PbZn3TeSe3 (Pm)

This crystal was modelled from CdZn3Se4 (Pmm2; itself made from ZnSe by substitution) by replacing 25% of the Se by Te in an ordered pattern, then replacing Cd by Pb.

How was it computed?
Our DFT code relaxed the cell in HSE06, with our DFT code's soft PAW datasets, plane waves to 420 eV, Gaussian smearing of 0.02 eV, and energies, forces and stresses corrected to twice the k-points along each axis by r2SCAN's change. A copy was also relaxed with r2SCAN (our DFT code) and the machine-learned potential PET-MAD-S 1.6.

Computing times, on virtual CPUs of a shared AMD EPYC server
Method | k-points | One run
HSE06 (our DFT code) | 4×2×3 | 2.2 min on 1 CPU
r2SCAN (our DFT code) | 6×3×5 | 94 s on 1 CPU
rSCAN (VASP) | 6×3×5 | not given
HISS (our DFT code) | 4×2×3 | 2.2 min on 1 CPU
PET-MAD-S 1.6 | n/a | under 1 s on 1 CPU
One run is the wall time to compute the 8-atom cell from scratch, at fixed geometry with those k-points, plus any analysis of its bands, orbitals and charges, which differs between methods. Semilocal runs correct the energies, forces and stresses of HSE06 (our DFT code) and HISS (our DFT code) for a coarse k-mesh, and a single run's time leaves them out.

Spin-orbit coupling is left out of the properties listed below, though the crystal holds Pb and Te. The HSE06 k-mesh is coarse, which can put its gap about 0.05 eV off.

Where are the atoms?
The crystal is monoclinic (Pm). Its primitive cell in extended XYZ format, in Å:
8
Lattice="4.224 0 0 0 8.4261 -0.527 0 -0.3718 6.1887" pbc="T T T"
Zn 0 7.999 5.619
Zn 2.112 6.271 2.589
Zn 2.112 1.679 2.956
Te 0 1.726 4.568
Se 0 6.318 3.828
Se 2.112 8.167 0.848
Se 2.112 3.857 1.718
Pb 0 4.627 -0.006

What is known of its stability?
At 0 K, HSE06 finds no imaginary vibration at the zone centre.

What does the calculation predict?
Property | HSE06 | r2SCAN | PET-MAD-S 1.6
Band gap (eV) | 1.68 | 1.29 | n/a
Formation energy (eV/atom) | −0.632 | −0.620 | −0.644
Volume per atom (Å³) | 27.43 | 26.98 | 26.94
Bulk modulus (GPa) | n/a | n/a | 41
Harmonic-mean electron mass (m_e) | n/a | 0.312 | n/a

In HSE06 the gap is indirect. Local-orbital PBEsol in the program CP2K disagrees on the band gap, giving 0.77 eV. PBEsol in our DFT code disagrees on the formation energy, giving −0.453 eV/atom.